Relaxed structures: GeSi2

In GeSi2, every Ge atom was replaced by C or Sn. Each began in the structure of GeSi2, and the atoms and the lattice relaxed within its symmetry.

CSi2 (Imma), relaxed in PBEsol (VASP):
{"group": "Imma", "cell": {"a": 2.606, "b": 11.554, "c": 4.826}, "sites": [["C", "4e", 0, 0.25, 0.6625], ["Si", "8h", 0, 0.1031, 0.4638]]}

SnSi2 (Imma), relaxed in PBEsol (VASP):
{"group": "Imma", "cell": {"a": 4.026, "b": 12.323, "c": 5.817}, "sites": [["Si", "8h", 0, 0.0692, 0.3609], ["Sn", "4e", 0, 0.25, 0.5875]]}

SnSi2 (Imma), held on the lattice of GeSi2, relaxed in PBEsol (VASP):
{"group": "Imma", "cell": {"a": 3.898, "b": 11.679, "c": 5.501}, "sites": [["Si", "8h", 0, 0.0681, 0.3566], ["Sn", "4e", 0, 0.25, 0.5848]]}
